Relaxed structures: W4SSe7

In W4SSe7, one W atom in 12 (site 1 of 4) was replaced by V or Ga. All runs used one cell of 36 atoms, in which the atoms and the lattice relaxed.

V substituting for W (site 1 of 4) in W4SSe7 (P3m1), 1 in 12, spin-polarized, relaxed in PBE+D3(BJ) (VASP):
{"group": "P31m", "cell": {"a": 5.66, "c": 25.208}, "sites": [["S", "1a", 0, 0, 0.9383], ["S", "2b", "1/3", "2/3", 0.9384], ["Se", "1a", 0, 0, 0.309], ["Se", "1a", 0, 0, 0.4429], ["Se", "1a", 0, 0, 0.8106], ["Se", "2b", "1/3", "2/3", 0.3089], ["Se", "2b", "1/3", "2/3", 0.4431], ["Se", "2b", "1/3", "2/3", 0.8104], ["Se", "3c", 0, 0.3264, 0.5608], ["Se", "3c", 0, 0.3264, 0.6917], ["Se", "3c", 0, 0.3333, 0.1892], ["Se", "3c", 0, 0.3333, 0.0551], ["V", "1a", 0, 0, 0.6261], ["W", "1a", 0, 0, 0.1221], ["W", "2b", "1/3", "2/3", 0.1221], ["W", "2b", "1/3", "2/3", 0.6261], ["W", "3c", 0, 0.3335, 0.8781], ["W", "3c", 0, 0.3336, 0.3761]]}

Ga substituting for W (site 1 of 4) in W4SSe7 (P3m1), 1 in 12, spin-polarized, relaxed in PBE+D3(BJ) (VASP):
{"group": "P31m", "cell": {"a": 5.696, "c": 25.339}, "sites": [["Ga", "1a", 0, 0, 0.6263], ["S", "1a", 0, 0, 0.9396], ["S", "2b", "1/3", "2/3", 0.9396], ["Se", "1a", 0, 0, 0.3074], ["Se", "1a", 0, 0, 0.4403], ["Se", "1a", 0, 0, 0.8129], ["Se", "2b", "1/3", "2/3", 0.3074], ["Se", "2b", "1/3", "2/3", 0.4403], ["Se", "2b", "1/3", "2/3", 0.8129], ["Se", "3c", 0, 0.6529, 0.5591], ["Se", "3c", 0, 0.6533, 0.6938], ["Se", "3c", 0, 0.6667, 0.0558], ["Se", "3c", 0, 0.6667, 0.1886], ["W", "1a", 0, 0, 0.1222], ["W", "2b", "1/3", "2/3", 0.1222], ["W", "2b", "1/3", "2/3", 0.6265], ["W", "3c", 0, 0.6665, 0.3738], ["W", "3c", 0, 0.6665, 0.8799]]}
